Relaxed structures: TaS2

Biaxial strain was applied to TaS2 in the (0001) plane. Positive strain is tensile. The atoms and the rest of the lattice relaxed, so that the only stress is the imposed one.

TaS2 (P63/mmc), relaxed in LDA (VASP):
{"group": "P6_3/mmc", "cell": {"a": 3.276, "c": 11.556}, "sites": [["S", "4f", "1/3", "2/3", 0.1155], ["Ta", "2b", 0, 0, 0.25]]}

TaS2 (P63/mmc), relaxed in r2SCAN+D3(BJ)-ATM (our DFT code):
{"group": "P6_3/mmc", "cell": {"a": 3.323, "c": 12.211}, "sites": [["S", "4f", "1/3", "2/3", 0.1229], ["Ta", "2b", 0, 0, 0.25]]}

TaS2 (P63/mmc), -0.5% biaxial strain in the (0001) plane, relaxed in r2SCAN+D3(BJ) (our DFT code):
{"group": "P6_3/mmc", "cell": {"a": 3.302, "c": 12.115}, "sites": [["S", "4f", "1/3", "2/3", 0.1215], ["Ta", "2b", 0, 0, 0.25]]}

TaS2 (P63/mmc), -0.5% biaxial strain in the (0001) plane, relaxed in rVV10 (our DFT code):
{"group": "P6_3/mmc", "cell": {"a": 3.345, "c": 12.168}, "sites": [["S", "4f", "1/3", "2/3", 0.1201], ["Ta", "2b", 0, 0, 0.25]]}

TaS2 (P63/mmc), -0.5% biaxial strain in the (0001) plane, relaxed in LDA (VASP):
{"group": "P6_3/mmc", "cell": {"a": 3.26, "c": 11.581}, "sites": [["S", "4f", "1/3", "2/3", 0.1153], ["Ta", "2b", 0, 0, 0.25]]}

TaS2 (P63/mmc), -0.5% biaxial strain in the (0001) plane, relaxed in r2SCAN+D3(BJ)-ATM (our DFT code):
{"group": "P6_3/mmc", "cell": {"a": 3.307, "c": 12.225}, "sites": [["S", "4f", "1/3", "2/3", 0.1227], ["Ta", "2b", 0, 0, 0.25]]}

TaS2 (P63/mmc), -0.5% biaxial strain in the (0001) plane, relaxed in HSE06+D3(BJ) (our DFT code):
{"group": "P6_3/mmc", "cell": {"a": 3.26, "c": 11.604}, "sites": [["S", "4f", "1/3", "2/3", 0.1158], ["Ta", "2b", 0, 0, 0.25]]}

TaS2 (P63/mmc), -0.5% biaxial strain in the (0001) plane, relaxed in optB88-vdW (CP2K):
{"group": "P6_3/mmc", "cell": {"a": 3.321, "c": 12.197}, "sites": [["S", "4f", "1/3", "2/3", 0.1211], ["Ta", "2b", 0, 0, 0.25]]}

TaS2 (P63/mmc), +0.5% biaxial strain in the (0001) plane, relaxed in r2SCAN+D3(BJ) (our DFT code):
{"group": "P6_3/mmc", "cell": {"a": 3.335, "c": 12.083}, "sites": [["S", "4f", "1/3", "2/3", 0.122], ["Ta", "2b", 0, 0, 0.25]]}

TaS2 (P63/mmc), +0.5% biaxial strain in the (0001) plane, relaxed in rVV10 (our DFT code):
{"group": "P6_3/mmc", "cell": {"a": 3.379, "c": 12.118}, "sites": [["S", "4f", "1/3", "2/3", 0.1204], ["Ta", "2b", 0, 0, 0.25]]}

TaS2 (P63/mmc), +0.5% biaxial strain in the (0001) plane, relaxed in LDA (VASP):
{"group": "P6_3/mmc", "cell": {"a": 3.292, "c": 11.532}, "sites": [["S", "4f", "1/3", "2/3", 0.1157], ["Ta", "2b", 0, 0, 0.25]]}

TaS2 (P63/mmc), +0.5% biaxial strain in the (0001) plane, relaxed in r2SCAN+D3(BJ)-ATM (our DFT code):
{"group": "P6_3/mmc", "cell": {"a": 3.34, "c": 12.193}, "sites": [["S", "4f", "1/3", "2/3", 0.1232], ["Ta", "2b", 0, 0, 0.25]]}

TaS2 (P63/mmc), +0.5% biaxial strain in the (0001) plane, relaxed in HSE06+D3(BJ) (our DFT code):
{"group": "P6_3/mmc", "cell": {"a": 3.292, "c": 11.583}, "sites": [["S", "4f", "1/3", "2/3", 0.1164], ["Ta", "2b", 0, 0, 0.25]]}

TaS2 (P63/mmc), +0.5% biaxial strain in the (0001) plane, relaxed in optB88-vdW (CP2K):
{"group": "P6_3/mmc", "cell": {"a": 3.354, "c": 12.151}, "sites": [["S", "4f", "1/3", "2/3", 0.1214], ["Ta", "2b", 0, 0, 0.25]]}

TaS2 (P63/mmc), +1% biaxial strain in the (0001) plane, relaxed in r2SCAN+D3(BJ) (our DFT code):
{"group": "P6_3/mmc", "cell": {"a": 3.352, "c": 12.067}, "sites": [["S", "4f", "1/3", "2/3", 0.1222], ["Ta", "2b", 0, 0, 0.25]]}

TaS2 (P63/mmc), +1% biaxial strain in the (0001) plane, relaxed in rVV10 (our DFT code):
{"group": "P6_3/mmc", "cell": {"a": 3.396, "c": 12.094}, "sites": [["S", "4f", "1/3", "2/3", 0.1206], ["Ta", "2b", 0, 0, 0.25]]}

TaS2 (P63/mmc), +1% biaxial strain in the (0001) plane, relaxed in LDA (VASP):
{"group": "P6_3/mmc", "cell": {"a": 3.309, "c": 11.509}, "sites": [["S", "4f", "1/3", "2/3", 0.1159], ["Ta", "2b", 0, 0, 0.25]]}

TaS2 (P63/mmc), +1% biaxial strain in the (0001) plane, relaxed in r2SCAN+D3(BJ)-ATM (our DFT code):
{"group": "P6_3/mmc", "cell": {"a": 3.357, "c": 12.176}, "sites": [["S", "4f", "1/3", "2/3", 0.1234], ["Ta", "2b", 0, 0, 0.25]]}

TaS2 (P63/mmc), +1% biaxial strain in the (0001) plane, relaxed in HSE06+D3(BJ) (our DFT code):
{"group": "P6_3/mmc", "cell": {"a": 3.309, "c": 11.571}, "sites": [["S", "4f", "1/3", "2/3", 0.1167], ["Ta", "2b", 0, 0, 0.25]]}

TaS2 (P63/mmc), +1% biaxial strain in the (0001) plane, relaxed in optB88-vdW (CP2K):
{"group": "P6_3/mmc", "cell": {"a": 3.371, "c": 12.127}, "sites": [["S", "4f", "1/3", "2/3", 0.1216], ["Ta", "2b", 0, 0, 0.25]]}

TaS2 (P63/mmc), +1% biaxial strain in the (0001) plane, other dimensions held, relaxed in r2SCAN+D3(BJ) (our DFT code):
{"group": "P6_3/mmc", "cell": {"a": 3.352, "c": 12.098}, "sites": [["S", "4f", "1/3", "2/3", 0.1225], ["Ta", "2b", 0, 0, 0.25]]}

TaS2 (P63/mmc), +1% biaxial strain in the (0001) plane, other dimensions held, relaxed in rVV10 (our DFT code):
{"group": "P6_3/mmc", "cell": {"a": 3.396, "c": 12.143}, "sites": [["S", "4f", "1/3", "2/3", 0.121], ["Ta", "2b", 0, 0, 0.25]]}

TaS2 (P63/mmc), +1% biaxial strain in the (0001) plane, other dimensions held, relaxed in LDA (VASP):
{"group": "P6_3/mmc", "cell": {"a": 3.309, "c": 11.554}, "sites": [["S", "4f", "1/3", "2/3", 0.1164], ["Ta", "2b", 0, 0, 0.25]]}

TaS2 (P63/mmc), +1% biaxial strain in the (0001) plane, other dimensions held, relaxed in r2SCAN+D3(BJ)-ATM (our DFT code):
{"group": "P6_3/mmc", "cell": {"a": 3.357, "c": 12.21}, "sites": [["S", "4f", "1/3", "2/3", 0.1237], ["Ta", "2b", 0, 0, 0.25]]}

TaS2 (P63/mmc), +1% biaxial strain in the (0001) plane, other dimensions held, relaxed in HSE06+D3(BJ) (our DFT code):
{"group": "P6_3/mmc", "cell": {"a": 3.309, "c": 11.596}, "sites": [["S", "4f", "1/3", "2/3", 0.117], ["Ta", "2b", 0, 0, 0.25]]}

TaS2 (P63/mmc), +1% biaxial strain in the (0001) plane, other dimensions held, relaxed in optB88-vdW (CP2K):
{"group": "P6_3/mmc", "cell": {"a": 3.371, "c": 12.174}, "sites": [["S", "4f", "1/3", "2/3", 0.122], ["Ta", "2b", 0, 0, 0.25]]}
